Relaxed structures: GaAlSb2

One point defect at a time was put into GaAlSb2: Ga-on-Al antisite (site 3 of 3); Ga vacancy (site 2 of 3). The perfect cell has 36 atoms. Its lattice was held, and the atoms relaxed.

A neutral Ga-on-Al antisite (site 3 of 3) in GaAlSb2 (P3m1), 36-atom cell, relaxed in PBEsol (VASP):
{"group": "P31m", "cell": {"a": 7.496, "c": 21.404}, "sites": [["Al", "1a", 0, 0, 0.6655], ["Al", "2b", "1/3", "2/3", 0.3322], ["Al", "2b", "1/3", "2/3", 0.6651], ["Al", "3c", 0, 0.6665, 0.8331], ["Ga", "1a", 0, 0, 0.332], ["Ga", "1a", 0, 0, 0.9995], ["Ga", "2b", "1/3", "2/3", 0.9998], ["Ga", "3c", 0, 0.667, 0.1655], ["Ga", "3c", 0, 0.6672, 0.4982], ["Sb", "1a", 0, 0, 0.2076], ["Sb", "1a", 0, 0, 0.5403], ["Sb", "1a", 0, 0, 0.8754], ["Sb", "2b", "1/3", "2/3", 0.2069], ["Sb", "2b", "1/3", "2/3", 0.5399], ["Sb", "2b", "1/3", "2/3", 0.8757], ["Sb", "3c", 0, 0.6665, 0.7079], ["Sb", "3c", 0, 0.667, 0.0413], ["Sb", "3c", 0, 0.6687, 0.3742]]}

A neutral Ga vacancy (site 2 of 3) in GaAlSb2 (P3m1), 36-atom cell, relaxed in PBEsol (VASP):
{"group": "P31m", "cell": {"a": 7.496, "c": 21.404}, "sites": [["Al", "1a", 0, 0, 0.8329], ["Al", "2b", "1/3", "2/3", 0.8361], ["Al", "3c", 0, 0.3287, 0.3259], ["Al", "3c", 0, 0.3354, 0.665], ["Ga", "1a", 0, 0, 0.4982], ["Ga", "2b", "1/3", "2/3", 0.1699], ["Ga", "2b", "1/3", "2/3", 0.4941], ["Ga", "3c", 0, 0.3211, 0.0041], ["Sb", "1a", 0, 0, 0.0597], ["Sb", "1a", 0, 0, 0.3744], ["Sb", "1a", 0, 0, 0.7068], ["Sb", "2b", "1/3", "2/3", 0.0439], ["Sb", "2b", "1/3", "2/3", 0.3691], ["Sb", "2b", "1/3", "2/3", 0.7096], ["Sb", "3c", 0, 0.2906, 0.2003], ["Sb", "3c", 0, 0.3305, 0.8786], ["Sb", "3c", 0, 0.3357, 0.5387]]}
